Relaxed structures: TaSe2

In TaSe2, one Se atom in 16 was replaced by Cl or As. All runs used one cell of 24 atoms, in which the atoms and the lattice relaxed.

Cl substituting for Se in TaSe2 (P63/mmc), 1 in 16, relaxed in PBE+D3(BJ) (GPAW):
{"group": "P3m1", "cell": {"a": 6.821, "c": 12.701}, "sites": [["Cl", "1a", 0, 0, 0.8716], ["Se", "1a", 0, 0, 0.6246], ["Se", "1c", "2/3", "1/3", 0.1188], ["Se", "1c", "2/3", "1/3", 0.3823], ["Se", "3d", 0.1663, 0.3325, 0.3834], ["Se", "3d", 0.1666, 0.3331, 0.1174], ["Se", "3d", 0.5006, 0.0011, 0.6155], ["Se", "3d", 0.5013, 0.0026, 0.8847], ["Ta", "1a", 0, 0, 0.2501], ["Ta", "1c", "2/3", "1/3", 0.7497], ["Ta", "3d", 0.0024, 0.5012, 0.2505], ["Ta", "3d", 0.1755, 0.3511, 0.7494]]}

As substituting for Se in TaSe2 (P63/mmc), 1 in 16, relaxed in PBE+D3(BJ) (GPAW):
{"group": "P3m1", "cell": {"a": 6.847, "c": 12.585}, "sites": [["As", "1a", 0, 0, 0.8878], ["Se", "1a", 0, 0, 0.6143], ["Se", "1c", "2/3", "1/3", 0.1155], ["Se", "1c", "2/3", "1/3", 0.3819], ["Se", "3d", 0.0012, 0.5006, 0.6177], ["Se", "3d", 0.1658, 0.3317, 0.1152], ["Se", "3d", 0.1669, 0.3337, 0.3826], ["Se", "3d", 0.5001, 0.0002, 0.8838], ["Ta", "1a", 0, 0, 0.2501], ["Ta", "1c", "2/3", "1/3", 0.7503], ["Ta", "3d", 0.0008, 0.5004, 0.2485], ["Ta", "3d", 0.1628, 0.3256, 0.7522]]}
